Tetragonal LaScAl from first principles

The starting structure is a calculated one from the Alexandria database (agm005695459).

How was it computed?
Our DFT code relaxed the cell in PBEsol, with our DFT code's soft PAW datasets, plane waves to 420 eV, Gaussian smearing of 0.1 eV. That geometry also served for the hybrid HSE06 (our DFT code) and r2SCAN (VASP). A copy was also relaxed with the machine-learned potential PET-OMAD-S.

Computing times, on virtual CPUs of a shared AMD EPYC server
Method | k-points | One run
PBEsol (our DFT code) | 12×12×3 | 38 s on 1 CPU
r2SCAN (VASP) | 12×12×3 | not given
HISS (our DFT code) | 11×11×3 | 84 s on 6 CPUs
HSE06 (our DFT code) | 11×11×3 | 1.7 min on 6 CPUs
PET-OMAD-S | n/a | under 1 s on 1 CPU
One run is the wall time to compute the 6-atom cell from scratch, at fixed geometry with those k-points, plus any analysis of its bands, orbitals and charges, which differs between methods.

HSE06 tends to make a metal's bands too wide and its moments too large, so a GGA is often nearer to measurement. The density of states is a broadened average over interpolated bands, and can be 20% or more from the value at the Fermi level itself.

Where are the atoms?
The crystal is tetragonal (P4/nmm). Its primitive cell in fractional coordinates:
a, b, c = 3.335, 3.335, 13.291 Å; α, β, γ = 90°, 90°, 90°
Al 0.5 0 0.7162
Al 0 0.5 0.2838
Sc 0.5 0 0.4175
Sc 0 0.5 0.5825
La 0.5 0 0.1211
La 0 0.5 0.8789

What does the calculation predict?
Property | Method and value
Formation energy (eV/atom) | PBEsol gives −0.227, PET-OMAD-S gives −0.285
Volume per atom (Å³) | PBEsol gives 24.64, PET-OMAD-S gives 24.66
Bulk modulus (GPa) | PBEsol gives 44, PET-OMAD-S gives 42
Density of states at E_F (states/eV per atom) | PBEsol gives 1.18, HSE06 gives 0.86, r2SCAN gives 1.05
Shear modulus (GPa) | PBEsol gives 22, PET-OMAD-S gives 11
Debye temperature from elasticity (K) | PBEsol gives 248, PET-OMAD-S gives 179

It has no band gap in PBEsol, and the states at the Fermi level are mainly Sc d and La d. It has none in HISS or HSE06 either.

What is known of its stability?
At 0 K, PBEsol finds no imaginary vibration at the zone centre, though PET-OMAD-S finds it unstable, with imaginary vibration in a supercell of 24 atoms (down to 31i cm⁻¹).